Relaxed structures: ZrSnS4

Sheets with different numbers of (100) layers were taken from layered ZrSnS4, stacked as in the bulk. Indices refer to the conventional cell of the ordered crystal (P2/m). On the hexagonal axes of the simpler crystal in which Zr and Sn aren't told apart, (100) is of the type {0001}. Each sheet stands free in vacuum, and its atoms and in-plane lattice relaxed.

A sheet of ZrSnS4 (P2/m), 1 layer, relaxed in r2SCAN+D3(BJ) (VASP):
6
Lattice="3.6566 0 0 0 6.4119 0 0 0 15.9498" pbc="T T F"
S 1.828 1.039 6.517
S 0 4.235 6.519
Zr 0 0 7.975
Sn 1.828 3.206 7.975
S 0 2.177 9.431
S 1.828 5.373 9.433

A sheet of ZrSnS4 (P2/m), 2 layers, relaxed in r2SCAN+D3(BJ) (VASP):
12
Lattice="3.6546 0 0 0 6.4103 0 0 0 21.6692" pbc="T T F"
S 1.827 1.049 6.413
S 0 4.259 6.415
Zr 0 0.023 7.886
Sn 1.827 3.217 7.858
S 0 2.2 9.322
S 1.827 5.388 9.334
S 1.827 1.22 12.335
S 0 4.407 12.347
Zr 0 0.174 13.783
Sn 1.827 3.39 13.811
S 0 2.349 15.254
S 1.827 5.558 15.256

A sheet of ZrSnS4 (P2/m), 3 layers, relaxed in r2SCAN+D3(BJ) (VASP):
18
Lattice="3.6543 0 0 0 6.4096 0 0 0 27.3886" pbc="T T F"
S 1.827 1.059 6.311
S 0 4.271 6.313
Zr 0 0.034 7.786
Sn 1.827 3.228 7.754
S 0 2.212 9.22
S 1.827 5.397 9.233
S 1.827 1.23 12.232
S 0 4.431 12.244
Zr 0 0.197 13.694
Sn 1.827 3.402 13.694
S 0 2.372 15.145
S 1.827 5.574 15.156
S 1.827 1.406 18.156
S 0 4.591 18.169
Zr 0 0.36 19.602
Sn 1.827 3.576 19.635
S 0 2.533 21.076
S 1.827 5.744 21.077
